Hexagonal SbTaO4 from first principles

SbTaO4 was derived from SbTaS4 (P-6m2; itself made from WSe2 by substitution) by replacing S by O.

PBE+D3(BJ): plane-wave DFT (VASP), gave the structure

Computing times, on virtual CPUs of a shared server
Method | k-points | One run
PBE+D3(BJ) (VASP) | 10×10×3 | 60 s on 1 CPU
One run is the wall time to compute the 6-atom cell from scratch, at fixed geometry with those k-points, plus any analysis of its bands, orbitals and charges, which differs between methods.

A machine-learned potential finds that this structure, once disturbed, distorts and gains at least 259 meV per atom.

The crystal is hexagonal, P-6m2 (No. 187), with a = 3.064 Å, c = 9.437 Å. Its sites are O 2h (1/3, 2/3, 0.370), 2i (2/3, 1/3, 0.123); Sb 1f (2/3, 1/3, 1/2); Ta 1c (1/3, 2/3, 0). Ta has 6 O at 2.12 Å; Sb has 6 O at 2.15 Å.

Method | Formation energy (eV/atom) | Volume per atom (Å³)
PBE+D3(BJ) | −1.452 | 12.79

It has no band gap in PBE+D3(BJ).